Eu2Ru2Al (Cmce)

The starting structure is that of Ce2Ru2Al (Cmce), with Ce replaced by Eu.

Method
VASP relaxed the atoms and the lattice in PBE+U, with PBE PAW potentials (Al, Ru_pv, Eu), a 520 eV cutoff, Gaussian smearing of 0.1 eV, U = 6 eV on Eu f and 6×6×3 k-points along the computed cell's own vectors. The spins are collinear and spin–orbit coupling is left out, so no moment has an orbital part. An atom's moment is the part within a sphere round it, so the atoms' moments needn't add up to the cell's. In a test, a search of spin orders like the one below ended with antiparallel spins for three in four known antiferromagnets, and with parallel ones for seven in eight ferromagnets.

Computing times, on virtual CPUs of a shared server
Method | k-points | Work | Runs | Total CPU time
PBE+U (VASP) | 6×6×3 | 1 cell of 10 atoms, relaxed | 6 | 34 h
A total includes any relaxation, mostly from another method's geometry, and further runs for band edges, spin states, other properties or references, whose cells and meshes can differ.

The atoms moved far, or the cell changed much in shape, as it relaxed. So its bonds may not be those of the starting structure. The PBE+U formation energy is against the pure elements, each relaxed by the same method, and has no fitted corrections. In a test on known compounds, such values lay typically 0.05 eV per atom from measured enthalpies, and over 0.18 in one case of ten. It doesn't show whether the crystal is stable against other compounds.

Structure
The crystal is orthorhombic, Cmce (No. 64), with a = 5.183 Å, b = 11.069 Å, c = 7.967 Å. These and the sites are of the conventional cell, and the computed one has 10 atoms.

Element | Site | Position | Spin moment in PBE+U (μB)
Al | 4a | 0, 0, 0 | 0.00
Ru | 8e | 1/4, 0.4116, 1/4 | −0.13
Eu | 8f | 0, 0.1575, 0.4051 | 6.74

Results
Property | Method and value
Net spin moment of the 10-atom cell | PBE+U gives 28.31 μB
Formation energy | PBE+U gives −0.080 eV/atom
Volume | PBE+U gives 22.85 Å³ per atom

In PBE+U the state given has parallel spins, and no gap or one of under 0.1 eV. Its spins started with sizes of 7 μB on Eu. The crystal was first relaxed from a start with parallel spins, and two other patterns of signs were then tried at that geometry. The first state is the one given. The nearest other had antiparallel spins that cancel, and lay 4 meV per atom of Eu above it. So small a difference leaves the true order open. The relaxation kept the symmetry of the atoms and their starting spins. Any distortions of under 0.02 Å were then averaged out.